Relaxed structures: Sr2Au3AgAl4

In Sr2Au3AgAl4, one Al atom in 12 (site 3 of 3) was replaced by Zn, Ga or Cd. All runs used one cell of 30 atoms, in which the atoms and the lattice relaxed.

Sr2Au3AgAl4 (C222), relaxed in r2SCAN:
{"group": "C222", "cell": {"a": 6.305, "b": 6.311, "c": 10.71}, "sites": [["Ag", "2a", 0, 0, 0], ["Al", "2c", 0, 0.5, 0.5], ["Al", "2d", 0, 0, 0.5], ["Al", "4k", 0.25, 0.25, 0.8717], ["Au", "2b", 0, 0.5, 0], ["Au", "4k", 0.25, 0.25, 0.6294], ["Sr", "4k", 0.25, 0.25, 0.2505]]}

Sr2Au3AgAl4 (C222), relaxed in PBEsol:
{"group": "C222", "cell": {"a": 6.256, "b": 6.263, "c": 10.653}, "sites": [["Ag", "2a", 0, 0, 0], ["Al", "2c", 0, 0.5, 0.5], ["Al", "2d", 0, 0, 0.5], ["Al", "4k", 0.25, 0.25, 0.8713], ["Au", "2b", 0, 0.5, 0], ["Au", "4k", 0.25, 0.25, 0.63], ["Sr", "4k", 0.25, 0.25, 0.2506]]}

Sr2Au3AgAl4 (C222), relaxed in HSE06:
{"group": "C222", "cell": {"a": 6.32, "b": 6.326, "c": 10.749}, "sites": [["Ag", "2a", 0, 0, 0], ["Al", "2c", 0, 0.5, 0.5], ["Al", "2d", 0, 0, 0.5], ["Al", "4k", 0.25, 0.25, 0.8715], ["Au", "2b", 0, 0.5, 0], ["Au", "4k", 0.25, 0.25, 0.6292], ["Sr", "4k", 0.25, 0.25, 0.2514]]}

Zn substituting for Al (site 3 of 3) in Sr2Au3AgAl4 (C222), 1 in 12, relaxed in r2SCAN:
30
Lattice="4.456 4.4497 0 -8.9195 4.4573 0 0 0 10.7311" pbc="T T T"
Ag 0.003 0.018 0.01
Au -2.273 2.233 0.029
Ag -0.006 4.434 0.01
Ag -4.461 4.455 0
Au -6.649 6.676 0.029
Au -2.233 6.68 0.006
Al -6.684 4.445 1.379
Al -2.238 4.465 1.379
Al 2.227 4.451 1.368
Sr -4.464 2.232 2.686
Sr -0.001 2.226 2.686
Sr -4.458 6.678 2.686
Au -6.689 4.456 3.978
Au -2.233 4.454 3.978
Au 2.227 4.451 3.955
Al -2.248 2.219 5.356
Al -4.461 4.455 5.374
Al 0.005 4.468 5.355
Al -6.674 6.691 5.356
Al -2.233 6.68 5.377
Al -4.471 8.891 5.355
Au -0.001 2.226 6.687
Au -4.461 6.683 6.768
Au -0.005 6.676 6.768
Sr -2.214 4.424 8.047
Sr -6.708 4.486 8.047
Sr 2.227 4.451 8.061
Zn -0.001 2.226 9.319
Al -4.445 6.685 9.361
Al -0.021 6.674 9.361

Zn substituting for Al (site 3 of 3) in Sr2Au3AgAl4 (C222), 1 in 12, relaxed in PBEsol:
30
Lattice="4.4201 4.4151 0 -8.8517 4.4266 0 0 0 10.6723" pbc="T T T"
Ag 0.002 0.025 0.009
Au -2.239 2.216 0.023
Ag -4.428 4.423 0.002
Ag -0.005 4.393 0.009
Au -6.616 6.63 0.023
Au -2.218 6.63 0.008
Al -6.636 4.416 1.377
Al -2.22 4.429 1.377
Al 2.208 4.417 1.366
Sr -4.43 2.216 2.669
Sr -0.002 2.209 2.675
Sr -4.426 6.63 2.669
Au -6.637 4.423 3.948
Au -2.218 4.422 3.948
Au 2.208 4.417 3.928
Al -2.233 2.205 5.326
Al -4.428 4.423 5.346
Al 0.002 4.437 5.324
Al -6.623 6.641 5.326
Al -2.218 6.63 5.348
Al -4.437 8.824 5.324
Au -0.002 2.209 6.657
Au -4.428 6.633 6.742
Au -0.007 6.627 6.742
Sr -2.198 4.392 8.005
Sr 2.208 4.417 8.016
Sr -6.658 4.453 8.005
Zn -0.002 2.209 9.252
Al -4.418 6.639 9.312
Al -0.017 6.622 9.312

Zn substituting for Al (site 3 of 3) in Sr2Au3AgAl4 (C222), 1 in 12, relaxed in HSE06:
30
Lattice="4.4715 4.4647 0 -8.9509 4.4726 0 0 0 10.7718" pbc="T T T"
Au -2.301 2.244 0.038
Ag -8.946 4.476 0.019
Ag -0.008 4.463 0.019
Au -6.653 6.696 0.038
Au -2.241 6.702 0.004
Al -6.703 4.454 1.389
Al -2.251 4.486 1.389
Al 2.234 4.466 1.377
Sr -4.48 2.239 2.71
Sr -0.001 2.234 2.7
Sr -4.474 6.701 2.71
Au -6.713 4.471 3.996
Au -2.241 4.469 3.996
Au 2.234 4.466 3.971
Al -2.255 2.225 5.375
Al -4.477 4.47 5.392
Al 0.006 4.483 5.373
Al -6.699 6.715 5.375
Al -2.241 6.702 5.395
Al -4.488 8.922 5.373
Au -0.001 2.234 6.706
Au -4.477 6.706 6.789
Au -0.005 6.698 6.789
Sr -2.227 4.443 8.063
Sr -6.726 4.496 8.063
Sr 2.234 4.466 8.078
Zn -0.001 2.234 9.358
Al -4.456 6.705 9.389
Al -0.026 6.699 9.389
Ag -4.477 4.47 10.769

Ga substituting for Al (site 3 of 3) in Sr2Au3AgAl4 (C222), 1 in 12, relaxed in r2SCAN:
30
Lattice="4.454 4.4511 0 -8.9212 4.4644 0 0 0 10.7264" pbc="T T T"
Au -2.237 2.218 0.019
Au 2.232 2.238 0.019
Ag -4.463 4.46 0.005
Au -2.236 6.685 0.006
Al -2.215 4.449 1.366
Al -6.71 4.471 1.366
Al 2.225 4.453 1.403
Sr -4.464 2.236 2.669
Sr -0.002 2.228 2.721
Sr -4.461 6.684 2.669
Au -6.68 4.45 3.964
Au -2.246 4.47 3.964
Au 2.225 4.453 3.992
Al -2.274 2.244 5.356
Al -4.463 4.46 5.374
Al -0.019 4.498 5.355
Al -6.652 6.676 5.356
Al -2.236 6.685 5.376
Al -4.453 8.873 5.355
Au -0.002 2.228 6.641
Au -4.472 2.244 6.786
Au -4.453 6.676 6.786
Sr 2.225 4.453 8.033
Sr -2.221 4.44 8.057
Sr -6.705 4.48 8.057
Ga -0.002 2.228 9.267
Al -4.467 6.705 9.378
Al -0.005 6.666 9.378
Ag -0.021 0.044 10.724
Ag 0.017 4.411 10.724

Ga substituting for Al (site 3 of 3) in Sr2Au3AgAl4 (C222), 1 in 12, relaxed in PBEsol:
30
Lattice="4.419 4.417 0 -8.852 4.431 0 0 0 10.665" pbc="T T T"
Au -2.212 2.2 0.015
Au 2.207 2.222 0.015
Ag -4.428 4.426 0.005
Au -2.219 6.635 0.006
Al -6.657 4.438 1.363
Al -2.2 4.415 1.363
Al 2.207 4.419 1.398
Sr -4.429 2.218 2.655
Sr -0.002 2.211 2.703
Sr -4.428 6.635 2.655
Au -6.629 4.417 3.935
Au -2.228 4.435 3.935
Au 2.207 4.419 3.962
Al -2.251 2.226 5.326
Al -4.428 4.426 5.342
Al -0.017 4.458 5.325
Al -6.606 6.627 5.326
Al -2.219 6.635 5.343
Al -4.42 8.811 5.325
Au -0.002 2.211 6.623
Au -4.436 2.226 6.752
Au -4.42 6.626 6.752
Sr -6.652 4.445 8.01
Sr -2.204 4.408 8.01
Sr 2.207 4.419 7.987
Ga -0.002 2.211 9.213
Al -0.003 6.617 9.32
Al -4.435 6.653 9.32
Ag -0.02 0.041 10.663
Ag 0.016 4.38 10.663

Ga substituting for Al (site 3 of 3) in Sr2Au3AgAl4 (C222), 1 in 12, relaxed in HSE06:
30
Lattice="4.4662 4.464 0 -8.9479 4.4795 0 0 0 10.7593" pbc="T T T"
Ag -0.035 0.051 -0.001
Au -2.239 2.217 0.021
Au 2.233 2.253 0.021
Ag 0.029 4.418 -0.001
Ag -4.477 4.474 0.005
Au -2.243 6.706 0.006
Al -6.739 4.492 1.363
Al -2.214 4.457 1.363
Al 2.231 4.467 1.428
Sr -4.478 2.244 2.681
Sr -0.003 2.235 2.749
Sr -4.475 6.704 2.681
Au -6.695 4.459 3.969
Au -2.258 4.489 3.969
Au 2.231 4.467 4.025
Al -2.293 2.263 5.372
Al -4.477 4.474 5.39
Al -0.031 4.524 5.371
Al -6.66 6.686 5.372
Al -2.243 6.706 5.391
Al -4.456 8.889 5.371
Au -0.003 2.235 6.64
Au -4.491 2.257 6.813
Au -4.462 6.691 6.813
Sr 2.231 4.467 8.034
Sr -6.723 4.492 8.078
Sr -2.23 4.456 8.078
Ga -0.003 2.235 9.282
Al -4.487 6.733 9.413
Al 0 6.68 9.413

Cd substituting for Al (site 3 of 3) in Sr2Au3AgAl4 (C222), 1 in 12, relaxed in r2SCAN:
30
Lattice="4.4829 4.4656 0 -9.0185 4.5184 0 0 0 10.7181" pbc="T T T"
Au -2.519 2.321 0.089
Ag -0.102 4.694 0.079
Au -6.517 6.68 0.089
Ag -4.451 8.773 0.079
Al 2.233 4.474 1.266
Al -6.718 4.465 1.422
Al -2.318 4.537 1.422
Sr -0.009 2.242 2.596
Sr -4.517 2.264 2.739
Sr -4.519 6.737 2.739
Au 2.233 4.474 3.875
Au -6.783 4.525 4.02
Au -2.253 4.477 4.02
Al -2.24 2.196 5.334
Al 2.222 2.287 5.334
Al 0.034 4.462 5.33
Al 4.431 4.487 5.33
Al -4.518 4.501 5.367
Al -2.277 6.734 5.373
Au -0.009 2.242 6.675
Au -0.008 6.701 6.69
Au -4.545 6.766 6.69
Sr -2.235 4.441 7.997
Sr -6.801 4.56 7.997
Sr 2.233 4.474 8.103
Al -4.603 2.333 9.242
Al -4.433 6.668 9.242
Cd -0.009 2.242 9.512
Ag -4.518 4.501 10.705
Au -2.277 6.734 10.698

Cd substituting for Al (site 3 of 3) in Sr2Au3AgAl4 (C222), 1 in 12, relaxed in PBEsol:
30
Lattice="4.441 4.4266 0 -8.9518 4.4966 0 0 0 10.6557" pbc="T T T"
Au -2.496 2.317 0.084
Ag -0.117 4.661 0.073
Au -6.479 6.629 0.084
Ag -4.417 8.712 0.073
Al 2.209 4.438 1.245
Al -6.664 4.435 1.428
Al -2.311 4.512 1.428
Sr -0.012 2.225 2.568
Sr -4.481 2.252 2.725
Sr -4.495 6.695 2.725
Au 2.209 4.438 3.833
Au -2.238 4.444 3.995
Au -6.737 4.503 3.995
Al -0.055 0.027 5.296
Al -2.218 2.179 5.301
Al 2.195 2.271 5.301
Al 0.032 4.422 5.296
Al -4.488 4.473 5.336
Al -2.267 6.687 5.342
Au -0.012 2.225 6.661
Au -0.012 6.648 6.652
Au -4.522 6.725 6.652
Sr -2.219 4.409 7.951
Sr -6.756 4.537 7.951
Sr 2.209 4.438 8.065
Al -4.572 2.329 9.185
Al -4.403 6.617 9.185
Cd -0.012 2.225 9.458
Ag -4.488 4.473 10.648
Au -2.267 6.687 10.643

Cd substituting for Al (site 3 of 3) in Sr2Au3AgAl4 (C222), 1 in 12, relaxed in HSE06:
30
Lattice="4.4982 4.4783 0 -9.0761 4.5581 0 0 0 10.7136" pbc="T T T"
Au -2.57 2.364 0.087
Ag -0.142 4.754 0.083
Au -6.533 6.699 0.087
Ag -4.462 8.787 0.083
Al 2.236 4.492 1.207
Al -6.747 4.486 1.443
Al -2.356 4.577 1.443
Sr -0.013 2.252 2.578
Sr -4.543 2.282 2.761
Sr -4.56 6.781 2.761
Au 2.236 4.492 3.825
Au -2.262 4.49 4.045
Au -6.841 4.573 4.045
Al -0.08 0.048 5.326
Al -2.23 2.183 5.331
Al 2.203 2.322 5.331
Al 0.054 4.457 5.326
Al -4.551 4.531 5.366
Al -2.302 6.771 5.373
Au -0.013 2.252 6.714
Au -0.008 6.719 6.662
Au -4.597 6.822 6.662
Sr -2.252 4.461 7.974
Sr -6.85 4.602 7.974
Sr 2.236 4.492 8.117
Al -4.655 2.375 9.214
Al -4.448 6.688 9.214
Cd -0.013 2.252 9.565
Ag -4.551 4.531 10.702
Au -2.302 6.771 10.692
